Trigonal Pt9Li2Ag from first principles

Pt9Li2Ag was built from Pt3Ag (Pm-3m) by replacing 66.7% of the Ag by Li in an ordered pattern.

Method
Structure relaxed by r2SCAN in the program VASP. Relaxed separately: PBEsol (VASP) and the machine-learned potential MACE-MPA-0.

Computing times, on virtual CPUs of a shared Intel Xeon server
Method | k-points | One run
r2SCAN (VASP) | 7×7×5 | 5.4 min on 4 CPUs
PBEsol (VASP) | 7×7×5 | 3.7 min on 1 CPU
MACE-MPA-0 | n/a | under 1 s on 1 CPU
One run is the wall time to compute the 12-atom cell from scratch, at fixed geometry with those k-points, plus any analysis of its bands, orbitals and charges, which differs between methods.

The density of states is a broadened average over interpolated bands, and can be 20% or more from the value at the Fermi level itself.

Structure
data_Pt9Li2Ag
_symmetry_space_group_name_H-M 'P-3m1'
_symmetry_Int_Tables_number 164
_cell_length_a 5.504
_cell_length_b 5.504
_cell_length_c 6.764
_cell_angle_alpha 90
_cell_angle_beta 90
_cell_angle_gamma 120
loop_
_atom_site_label
_atom_site_fract_x
_atom_site_fract_y
_atom_site_fract_z
Li1 0.3333 0.6667 0.1693
Ag1 0 0 0.5
Pt1 0.3373 0.1687 0.1614
Pt2 0 0.5 0.5

Properties
Method | Formation energy (eV/atom) | Volume per atom (Å³) | Bulk modulus (GPa) | Density of states within 0.4 eV of E_F (states/eV per atom)
r2SCAN | −0.303 | 14.79 | n/a | 0.64
PBEsol | −0.246 | 14.47 | n/a | 0.69
MACE-MPA-0 | −0.243 | 14.97 | 178 | n/a

It has no band gap in r2SCAN, and the states at the Fermi level are mainly Pt d.

Stability
At 0 K, MACE-MPA-0 finds no imaginary vibration at the zone centre. Its r2SCAN energy of mixing from Pt3Ag and Pt3Li in the Pm-3m structure is +11 meV/atom.